Relaxed structures: Ba2CaIn2Sb4

Films of Ba2CaIn2Sb4 with (010) faces were cut to different thicknesses. Each has the bulk's composition, and bare surfaces. Indices refer to the conventional cell of the ordered crystal (C2/m). The in-plane lattice was held at the bulk's, and all atoms relaxed.

Ba2CaIn2Sb4 (C2/m), relaxed in r2SCAN:
{"group": "C2/m", "cell": {"a": 17.033, "b": 5.151, "c": 7.362, "beta": 110.21}, "sites": [["Ba", "4i", 0.1342, 0, 0.5972], ["Ca", "2a", 0, 0, 0], ["In", "4i", 0.1645, 0.5, 0.0035], ["Sb", "4i", 0.0026, 0.5, 0.2781], ["Sb", "4i", 0.2052, 0, 0.1964]]}

Ba2CaIn2Sb4 (C2/m), relaxed in PBEsol:
{"group": "C2/m", "cell": {"a": 16.663, "b": 5.115, "c": 7.155, "beta": 109.88}, "sites": [["Ba", "4i", 0.1339, 0, 0.6065], ["Ca", "2a", 0, 0, 0], ["In", "4i", 0.1617, 0.5, 0.0063], ["Sb", "4i", 0.0079, 0.5, 0.2833], ["Sb", "4i", 0.2057, 0, 0.2028]]}

The (010) surface of Ba2CaIn2Sb4 (C2/m), 5.1 Å film, relaxed in r2SCAN:
18
Lattice="16.0524 0.0143 0 -0.6819 7.3326 0 0 0 15.5577" pbc="T T F"
In 2.416 1.309 6.343
In 12.954 6.037 6.343
Sb 4.579 3.314 6.453
Sb 10.792 4.033 6.453
Ba 10.512 0.352 6.714
Sb 15.73 2.28 6.68
Sb -0.359 5.067 6.68
Ba 4.858 6.995 6.714
Ca 7.685 3.673 6.795
Ca 0 0 8.763
Ba 13.225 3.335 8.843
Ba 2.145 4.012 8.843
Sb 8.008 1.408 8.878
Sb 7.363 5.939 8.878
Sb 3.106 0.359 9.104
Sb 12.264 6.988 9.104
In 5.269 2.364 9.214
In 10.101 4.983 9.214

The (010) surface of Ba2CaIn2Sb4 (C2/m), 5.1 Å film, relaxed in PBEsol:
18
Lattice="15.7336 -0.0006 0 -0.675 7.1206 0 0 0 15.5577" pbc="T T F"
Sb 4.425 3.164 6.36
Sb 10.633 3.956 6.36
In 2.235 1.138 6.45
In 12.823 5.982 6.45
Ca 7.529 3.56 6.593
Ba 10.358 0.322 6.691
Sb 15.277 2.13 6.732
Sb -0.218 4.99 6.732
Ba 4.7 6.798 6.691
Sb 7.986 1.43 8.826
Sb 7.072 5.69 8.826
Ba 12.905 3.237 8.867
Ba 2.154 3.883 8.867
Ca 0 0 8.965
In 5.294 2.422 9.107
In 9.765 4.698 9.107
Sb 3.104 0.396 9.198
Sb 11.954 6.724 9.198

The (010) surface of Ba2CaIn2Sb4 (C2/m), 7.7 Å film, relaxed in r2SCAN:
27
Lattice="16.0524 0.0143 0 -0.6819 7.3326 0 0 0 18.1154" pbc="T T F"
In 2.409 1.252 6.146
In 12.961 6.095 6.146
Sb 4.625 3.457 6.415
Sb 10.746 3.89 6.415
Ba 10.54 0.326 6.71
Sb 15.782 2.291 6.702
Sb -0.411 5.056 6.702
Ba 4.83 7.021 6.71
Ca 7.685 3.673 6.833
Ca 0 0 9.058
Sb 3.152 0.266 9.058
Sb 7.939 1.5 9.058
In 5.184 2.537 9.058
Ba 13.399 3.391 9.058
Ba 1.971 3.956 9.058
In 10.186 4.81 9.058
Sb 7.431 5.847 9.058
Sb 12.219 7.081 9.058
Ca 7.685 3.673 11.283
Ba 10.54 0.326 11.405
Sb 15.782 2.291 11.413
Sb -0.411 5.056 11.413
Ba 4.83 7.021 11.405
Sb 4.625 3.457 11.7
Sb 10.746 3.89 11.7
In 2.409 1.252 11.969
In 12.961 6.095 11.969

The (010) surface of Ba2CaIn2Sb4 (C2/m), 7.7 Å film, relaxed in PBEsol:
27
Lattice="15.7336 -0.0006 0 -0.675 7.1206 0 0 0 18.1154" pbc="T T F"
In 2.205 0.992 6.179
In 12.853 6.128 6.179
Sb 4.481 3.226 6.407
Sb 10.577 3.894 6.407
Sb 15.299 2.148 6.637
Sb -0.24 4.972 6.637
Ba 10.362 0.361 6.71
Ba 4.697 6.76 6.71
Ca 7.529 3.56 6.776
Ca 0 0 9.058
Sb 3.081 0.142 9.058
Sb 7.896 1.483 9.058
In 5.137 2.434 9.058
Ba 13.163 3.434 9.058
Ba 1.895 3.686 9.058
In 9.922 4.686 9.058
Sb 7.162 5.637 9.058
Sb 11.978 6.978 9.058
Ca 7.529 3.56 11.34
Ba 10.362 0.361 11.405
Ba 4.697 6.76 11.405
Sb 15.299 2.148 11.478
Sb -0.24 4.972 11.478
Sb 4.481 3.226 11.709
Sb 10.577 3.894 11.709
In 2.205 0.992 11.937
In 12.853 6.128 11.937

The (010) surface of Ba2CaIn2Sb4 (C2/m), 10.2 Å film, relaxed in r2SCAN:
36
Lattice="16.0524 0.0143 0 -0.6819 7.3326 0 0 0 20.673" pbc="T T F"
In 2.348 1.128 6.125
In 13.022 6.219 6.125
Sb 4.601 3.389 6.347
Sb 10.769 3.958 6.347
Sb 15.73 2.249 6.552
Sb -0.359 5.098 6.552
Ba 10.545 0.421 6.785
Ca 7.685 3.673 6.818
Ba 4.826 6.925 6.785
Ca 0 0 9.016
In 5.18 2.453 8.957
Ba 13.501 3.437 8.969
Ba 1.87 3.91 8.969
In 10.19 4.894 8.957
Sb 7.944 1.557 9.099
Sb 7.426 5.789 9.099
Sb 3.221 0.145 9.181
Sb 12.149 7.202 9.181
Sb 4.464 3.529 11.492
Sb 10.906 3.818 11.492
Sb 15.793 2.13 11.574
Sb -0.423 5.217 11.574
Ba 10.237 0.251 11.704
In 2.505 1.22 11.716
Ca 7.685 3.673 11.657
In 12.865 6.127 11.716
Ba 5.134 7.096 11.704
Ca 0 0 13.855
Ba 13.193 3.266 13.888
Ba 2.178 4.081 13.888
Sb 8.008 1.439 14.121
Sb 7.363 5.908 14.121
Sb 3.084 0.284 14.326
Sb 12.286 7.063 14.326
In 5.337 2.545 14.548
In 10.033 4.802 14.548

The (010) surface of Ba2CaIn2Sb4 (C2/m), 10.2 Å film, relaxed in PBEsol:
36
Lattice="15.7336 -0.0006 0 -0.675 7.1206 0 0 0 20.673" pbc="T T F"
In 2.179 0.884 6.262
Sb 4.468 3.169 6.286
Sb 10.59 3.951 6.286
In 12.879 6.236 6.262
Sb 15.305 2.112 6.475
Sb -0.246 5.008 6.475
Ba 10.349 0.443 6.818
Ca 7.529 3.56 6.769
Ba 4.71 6.677 6.818
In 5.098 2.407 8.927
In 9.96 4.713 8.927
Ca 0 0 9.04
Ba 13.259 3.413 8.964
Ba 1.799 3.707 8.964
Sb 7.853 1.534 9.104
Sb 7.205 5.586 9.104
Sb 3.171 0.082 9.237
Sb 11.888 7.038 9.237
Sb 4.359 3.478 11.436
Sb 10.7 3.642 11.436
Sb 15.41 2.025 11.57
Ca 7.529 3.56 11.633
Sb -0.351 5.095 11.57
Ba 10.003 0.146 11.709
In 2.431 1.153 11.746
In 12.628 5.967 11.746
Ba 5.055 6.974 11.709
Ca 0 0 13.904
Ba 12.914 3.117 13.855
Ba 2.145 4.003 13.855
Sb 7.958 1.448 14.198
Sb 7.101 5.672 14.198
Sb 3.061 0.391 14.387
In 5.35 2.676 14.412
In 9.709 4.444 14.412
Sb 11.998 6.729 14.387
